Relaxed structures: TiTaSi2

In TiTaSi2, every Ta atom was replaced by V, Nb, Mo or Hf. Each began in the structure of TiTaSi2, and the atoms and the lattice relaxed within its symmetry.

TiVSi2 (Pmmm), relaxed in PBEsol (VASP):
{"group": "Pmmm", "cell": {"a": 3.406, "b": 3.756, "c": 4.176}, "sites": [["Si", "1e", 0, 0.5, 0], ["Si", "1h", 0.5, 0.5, 0.5], ["Ti", "1c", 0, 0, 0.5], ["V", "1b", 0.5, 0, 0]]}

TiHfSi2 (Pmmm), unstable to distortion according to a learned potential, relaxed in PBEsol (VASP):
{"group": "Pmmm", "cell": {"a": 3.734, "b": 3.839, "c": 4.345}, "sites": [["Hf", "1b", 0.5, 0, 0], ["Si", "1e", 0, 0.5, 0], ["Si", "1h", 0.5, 0.5, 0.5], ["Ti", "1c", 0, 0, 0.5]]}
